Crystal record: TiNi4 (R-3m)

This crystal was built from NbAu4 (R-3m) by replacing Au by Ni, then replacing Nb by Ti.

The geometry is from r2SCAN (our DFT code, 500 eV cutoff) under symmetry constraints. Single-point runs followed with PBEsol+SOC (VASP). Values from PBEsol (our DFT code) and the machine-learned potential PET-OMat-S follow a separate relaxation.

Computing times, on virtual CPUs of a shared AMD EPYC server
Method | k-points | One run
r2SCAN (our DFT code) | 15×15×15 | 2.6 min on 2 CPUs
PBEsol (our DFT code) | 15×15×15 | 2 min on 1 CPU
PBEsol+SOC (VASP) | 15×15×15 | not given
HSE06 (our DFT code) | 12×12×12 | 76 s on 16 CPUs
PET-OMat-S | n/a | under 1 s on 1 CPU
PBEsol+DMFT (w2dynamics) | 16×16×16 | not given
One run is the wall time to compute the 5-atom cell from scratch, at fixed geometry with those k-points, plus any analysis of its bands, orbitals and charges, which differs between methods. DMFT's k-points and times are for primitive cells, which can have fewer atoms, and one run covers its bands and all the iterations of its loop.

r2SCAN tends to overstate a metal's moments. The density of states is a broadened average over interpolated bands, and can be 20% or more from the value at the Fermi level itself. Bulk TiNi4 was computed with parallel spins. At its relaxed geometry under PBEsol, one antiparallel start ends within 15 meV per magnetic atom, so the true order is left open. That test may not hold for r2SCAN, which finds much larger moments.

{"space_group": "R-3m (No. 166, hexagonal axes)", "abc_angstrom": [2.543, 2.543, 30.832], "angles": [90, 90, 120], "sites": [["Ti", "3a", 0, 0, 0], ["Ni", "6c", 0, 0, 0.1983], ["Ni", "6c", 0, 0, 0.4035]]}

Property | r2SCAN | PBEsol | PBEsol+SOC | PET-OMat-S
Formation energy (eV/atom) | 0.037 | −0.011 | n/a | −0.007
Spin moment per atom (μB) | 0.37 | 0.27 | 0.27 | n/a
Volume per atom (Å³) | 11.51 | 11.32 | n/a | 11.78
Bulk modulus (GPa) | 179 | 192 | n/a | 167
Density of states at E_F (states/eV per atom) | 1.21 | 1.46 | 1.50 | n/a
Shear modulus (GPa) | 61 | 68 | n/a | 51

It has no band gap in r2SCAN, and the states at the Fermi level are mainly Ni d. With 20×20×20 k-points in place of 15×15×15, r2SCAN gives a spin moment per atom of 0.40 μB. Dynamical mean-field theory (PBEsol+DMFT in w2dynamics; U = 8.5 eV and J = 0.93 eV on Ni d; U = 3.7 eV and J = 0.57 eV on Ti d) describes the paramagnet at 600 K. Such results depend on U and J. The paramagnet is a Fermi liquid. It has a mass enhancement of 2.1 and no large unscreened d moment.

At 0 K, PBEsol finds no imaginary vibration at the zone centre. In r2SCAN it is unstable against its elements.